Computed properties of NbW2O6 (P42/mnm)

NbW2O6 was derived from NbMo2O6 (P42/mnm) by replacing Mo by W.

Method
r2SCAN: meta-GGA DFT (VASP), gave the structure

Computing times, on virtual CPUs of a shared AMD EPYC server
Method | k-points | One run
r2SCAN (VASP) | 6×6×4 | not given
r2SCAN (GPAW) | 6×6×4 | 10 min on 8 CPUs
mBEEF (VASP) | 6×6×4 | not given
r2SCAN+rVV10 (VASP) | 6×6×4 | not given
HSE06 (VASP) | 4×4×2 | not given
PBEsol+DMFT (w2dynamics) | 8×8×4 | not given
One run is the wall time to compute the 18-atom cell from scratch, at fixed geometry with those k-points, plus any analysis of its bands, orbitals and charges, which differs between methods. DMFT's k-points and times are for primitive cells, which can have fewer atoms, and one run covers its bands and all the iterations of its loop.

The density of states is a broadened average over interpolated bands, and can be 20% or more from the value at the Fermi level itself.

Structure
data_NbW2O6
_symmetry_space_group_name_H-M 'P42/mnm'
_symmetry_Int_Tables_number 136
_cell_length_a 4.967
_cell_length_b 4.967
_cell_length_c 8.271
_cell_angle_alpha 90
_cell_angle_beta 90
_cell_angle_gamma 90
loop_
_atom_site_label
_atom_site_fract_x
_atom_site_fract_y
_atom_site_fract_z
O1 0.2864 0.2864 0
O2 0.2804 0.2804 0.3284
Nb1 0 0 0
W1 0 0 0.3329

Properties
Property | r2SCAN
Formation energy (eV/atom) | −2.255
Volume per atom (Å³) | 11.33
Density of states within 0.4 eV of E_F (states/eV per atom) | 0.42

It has no band gap in r2SCAN, and the states at the Fermi level are mainly W d and Nb d. The machine-learned potential MACE-MPA-0 has no result, as it relaxes the parent to another structure. Dynamical mean-field theory (PBEsol+DMFT in w2dynamics; U = 3.1 eV and J = 0.48 eV on Nb d; a static U of 8 eV on O p) describes the paramagnet at 600 K. Such results depend on U and J, and some true Mott insulators stay metals. The paramagnet is a Fermi liquid. It has a mass enhancement of 1.0 and no large unscreened d moment.